Computed properties of Na2Sb2SeS3 (Pm)

This crystal was derived from InSbSe2 (R-3m) by replacing In by Na, then replacing 75% of the Se by S in an ordered pattern.

The geometry is from HSE06 (VASP, 370 eV cutoff) under symmetry constraints. Values from r2SCAN (VASP) and the machine-learned potential PET-OMat-S follow a separate relaxation.

Computing times, on virtual CPUs of a shared Intel Xeon server
Method | k-points | One run
HSE06 (VASP) | 3×2×2 | 5.4 min on 1 CPU
r2SCAN (VASP) | 7×4×4 | 3.5 min on 1 CPU
LAK (VASP) | 7×4×4 | 3.1 min on 1 CPU
TASK (VASP) | 7×4×4 | 3.3 min on 1 CPU
CAM-B3LYP (VASP) | 4×2×2 | 4 min on 2 CPUs
HSE06+BSE (VASP) | 7×4×4 | 16 min on 16 CPUs
PET-OMat-S | n/a | under 1 s on 1 CPU
One run is the wall time to compute the 8-atom cell from scratch, at fixed geometry with those k-points, plus any analysis of its bands, orbitals and charges, which differs between methods. Semilocal runs correct the energies, forces and stresses of HSE06 (VASP) for a coarse k-mesh, and a single run's time leaves them out. The time of a method with +BSE in its name includes its semilocal bands and screening, but not the run whose gap it borrows.

Spin-orbit coupling is left out of the properties listed below, though the crystal holds Sb. The formation energy's elemental references include the S8 molecule. Optical values are for the mean permittivity over polarisations, from direct transitions, broadened by 0.1 eV or more, and lack excitons, local fields and phonons. They have a k-mesh of their own (10×6×6), which can leave them a few per cent off. For HSE06 they come from its own bands, often on a coarser mesh. The onset of absorption is not the band gap. In tests on known crystals, it was typically 23% too low in PBEsol and 8% too low in r2SCAN, but 9% too high with the hybrid HSE06. In tests on transparent crystals, the index at 589 nm was typically 11% too high in PBEsol and 6% too high in r2SCAN, and 3 or 4% off with the hybrid HSE06. The HSE06 k-mesh is coarse, which can put its gap about 0.1 eV off.

Property | HSE06 | r2SCAN | PET-OMat-S
Band gap (eV) | 1.55 | 1.20 | n/a
Formation energy (eV/atom) | −0.657 | −0.749 | −0.644
Volume per atom (Å³) | 24.07 | 23.78 | 24.30
Onset of strong absorption (10 per μm), in eV | 2.52 | 2.23 | n/a
Reflectance at 589 nm (%) | 29.1 | 35.1 | n/a

In HSE06 the gap is indirect; the conduction edge is mainly Sb p. CAM-B3LYP typically makes a semiconductor's gap 2.5 eV too wide. The hybrid CAM-B3LYP in the program VASP disagrees on the band gap, giving 4.00 eV. PBEsol in the program GPAW disagrees on the band gap, giving 0.81 eV.

At 0 K, PET-OMat-S finds a vibration that is very soft or unstable.

The crystal is monoclinic (Pm). Its primitive cell in extended XYZ format, in Å:
8
Lattice="3.9772 0 0 0 -7.1163 -0.0116 0 2.3607 -6.7987" pbc="T T T"
S 0 -4.94 -1.789
S 1.989 -1.047 -1.829
S 0 -0.149 -4.924
Se 1.989 -3.438 -5.057
Na 0 -0.068 -0.039
Na 1.989 -3.486 -0.058
Sb 1.989 -6.009 -3.176
Sb 0 -2.247 -3.57